Crystal record: BaSrZrSnO6 (P4/nmm)

This crystal was built from BaSrZrSnO6 (F-43m) by rearranging the Zr and Sn atoms into a pattern of space group P4/nmm.

How was it computed?
The geometry is from PBEsol (VASP, 520 eV cutoff) under symmetry constraints. Single-point runs followed with the hybrid HSE06@PBE (GPAW). Values from the machine-learned potential MACE-MPA-0 follow a separate relaxation.

Computing times, on virtual CPUs of a shared server
Method | k-points | One run
PBEsol (VASP) | 4×4×3 | not given
mBJ (VASP) | 4×4×3 | not given
HSE06@PBE (GPAW) | 2×2×2 | 4.9 min on 6 CPUs
MACE-MPA-0 | n/a | 1.1 s on 1 CPU
One run is the wall time to compute the 20-atom cell from scratch, at fixed geometry with those k-points, plus any analysis of its bands, orbitals and charges, which differs between methods.

A machine-learned potential finds that this structure, once disturbed, distorts and gains at least 12 meV per atom.

Where are the atoms?
{"space_group": "P4/nmm (No. 129, origin choice 1)", "abc_angstrom": [5.854, 5.854, 8.209], "angles": [90, 90, 90], "sites": [["O", "4e", 0.25, 0.25, 0.5], ["O", "4d", 0.25, 0.25, 0], ["O", "4f", 0, 0, 0.2475], ["Sr", "2c", 0, 0.5, 0.2444], ["Zr", "2b", 0, 0, 0.5], ["Sn", "2a", 0, 0, 0], ["Ba", "2c", 0.5, 0, 0.2478]]}

What is known of its stability?
At 0 K, MACE-MPA-0 finds it unstable, with imaginary vibration at the zone centre (down to 141i cm⁻¹). In PBEsol another ordering, of space group F-43m, lies 18 meV/atom lower.

What does the calculation predict?
Method | Band gap (eV) | Formation energy (eV/atom) | Volume per atom (Å³) | Bulk modulus (GPa)
PBEsol | 2.49 | −2.868 | 14.06 | n/a
HSE06@PBE | 4.22 | n/a | n/a | n/a
MACE-MPA-0 | n/a | −2.848 | 14.70 | 142

In PBEsol the gap is direct in this ordered cell; the valence edge is mainly O p.